Crystal record: Ag2CuAl6 (Immm)

The starting structure is a calculated one from the Alexandria database (agm003489097).

Method
Structure relaxed by r2SCAN in our DFT code. Relaxed separately: PBEsol (our DFT code) and the machine-learned potential MACE-MPA-0.

Computing times, on virtual CPUs of a shared AMD EPYC server
Method | k-points | One run
r2SCAN (our DFT code) | 7×7×7 | 74 s on 1 CPU
r2SCAN (VASP) | 7×7×7 | not given
PBEsol (our DFT code) | 7×7×7 | 41 s on 1 CPU
r2SCAN+rVV10 (our DFT code) | 7×7×7 | 48 s on 1 CPU
MS0 (VASP) | 7×7×7 | not given
HSE06 (our DFT code) | 7×7×7 | 1.9 min on 6 CPUs
MACE-MPA-0 | n/a | under 1 s on 1 CPU
One run is the wall time to compute the 9-atom cell from scratch, at fixed geometry with those k-points, plus any analysis of its bands, orbitals and charges, which differs between methods.

The density of states is a broadened average over interpolated bands, and can be 20% or more from the value at the Fermi level itself.

Structure
data_Ag2CuAl6
_symmetry_space_group_name_H-M 'Immm'
_symmetry_Int_Tables_number 71
_cell_length_a 4.152
_cell_length_b 6.042
_cell_length_c 12.563
_cell_angle_alpha 90
_cell_angle_beta 90
_cell_angle_gamma 90
loop_
_atom_site_label
_atom_site_fract_x
_atom_site_fract_y
_atom_site_fract_z
Al1 0.5 0.2317 0
Al2 0 0.2385 0.1608
Cu1 0 0 0
Ag1 0 0 0.3353

Stability
At 0 K, PBEsol finds no imaginary vibration at the zone centre.

Properties
Property | r2SCAN | PBEsol | MACE-MPA-0
Formation energy (eV/atom) | −0.074 | −0.085 | −0.059
Volume per atom (Å³) | 17.51 | 17.38 | 18.09
Bulk modulus (GPa) | n/a | 96 | 83
Density of states at E_F (states/eV per atom) | 0.28 | 0.30 | n/a
Highest phonon at Γ (cm⁻¹) | n/a | 301 | 277

It has no band gap in r2SCAN. It has none in HSE06 either. The force field EAM has no result, as its cell changes shape by over a third as it relaxes.